Relaxed structures: CoAg

In CoAg at 12 GPa, every Ag atom was replaced by Cu or Pt. Each began in the structure of CoAg, and the atoms and the lattice relaxed at 12 GPa within its symmetry.

CoCu (R-3m), at 12 GPa, spin-polarized, relaxed in PBE (VASP):
{"group": "R-3m", "cell": {"a": 2.451, "c": 12.401}, "sites": [["Co", "3a", 0, 0, 0], ["Cu", "3b", 0, 0, 0.5]]}

CoPt (R-3m), at 12 GPa, spin-polarized, relaxed in PBE (VASP):
{"group": "R-3m", "cell": {"a": 2.663, "c": 12.68}, "sites": [["Co", "3a", 0, 0, 0], ["Pt", "3b", 0, 0, 0.5]]}
